Relaxed structures: Mn2Fe3Pd

Films of Mn2Fe3Pd with (010) faces were cut to different thicknesses. Each has the bulk's composition, and bare surfaces. Indices refer to the conventional cell of the ordered crystal (C2/m). On the tetragonal axes of the simpler crystal in which Mn and Pd aren't told apart, (010) is of the type {110}. The in-plane lattice was held at the bulk's, and all atoms relaxed.

The (010) surface of Mn2Fe3Pd (C2/m), 3.5 Å film, spin-polarized, relaxed in PBEsol:
12
Lattice="7.9985 0 0 -1.5765 4.8534 0 0 0 14.7566" pbc="T T F"
Pd 3.999 0 6.341
Mn 0.757 1.634 6.355
Mn 5.665 3.219 6.355
Fe 6.371 0.75 6.592
Fe 3.211 2.427 6.57
Fe 0.051 4.103 6.592
Fe 0 0 8.187
Fe 4.839 1.676 8.164
Fe 1.583 3.177 8.164
Mn 2.454 0.792 8.401
Pd -0.788 2.427 8.415
Mn 3.968 4.061 8.401

The (010) surface of Mn2Fe3Pd (C2/m), 5.3 Å film, spin-polarized, relaxed in PBEsol (doubtful):
18
Lattice="7.9985 0 0 -1.5765 4.8534 0 0 0 16.5132" pbc="T T F"
Pd 3.999 0 6.344
Mn 0.824 1.727 6.383
Mn 5.598 3.127 6.383
Fe 6.461 0.682 6.528
Fe -0.039 4.172 6.528
Fe 3.211 2.427 6.61
Fe 0 0 8.257
Mn 2.383 0.871 8.257
Fe 4.781 1.503 8.257
Pd -0.788 2.427 8.257
Fe 1.641 3.35 8.257
Mn 4.039 3.983 8.257
Fe 3.211 2.427 9.903
Fe 6.461 0.682 9.985
Fe -0.039 4.172 9.985
Mn 0.824 1.727 10.13
Mn 5.598 3.127 10.13
Pd 3.999 0 10.169

The (010) surface of Mn2Fe3Pd (C2/m), 7.0 Å film, spin-polarized, relaxed in PBEsol (doubtful):
24
Lattice="7.9985 0 0 -1.5765 4.8534 0 0 0 18.2697" pbc="T T F"
Mn 0.762 1.716 6.348
Mn 5.66 3.137 6.348
Pd 3.999 0 6.404
Fe 6.446 0.658 6.616
Fe 3.211 2.427 6.611
Fe -0.025 4.196 6.616
Mn 2.351 0.896 8.239
Fe 4.778 1.635 8.231
Fe 1.644 3.219 8.231
Mn 4.071 3.958 8.239
Fe 0 0 8.281
Pd -0.788 2.427 8.292
Pd 3.999 0 9.977
Fe 6.432 0.792 10.039
Mn 0.86 1.531 10.03
Fe 3.211 2.427 9.989
Mn 5.562 3.323 10.03
Fe -0.01 4.061 10.039
Fe 0 0 11.659
Fe 4.763 1.769 11.653
Fe 1.659 3.084 11.653
Mn 2.449 0.711 11.922
Pd -0.788 2.427 11.866
Mn 3.973 4.143 11.922
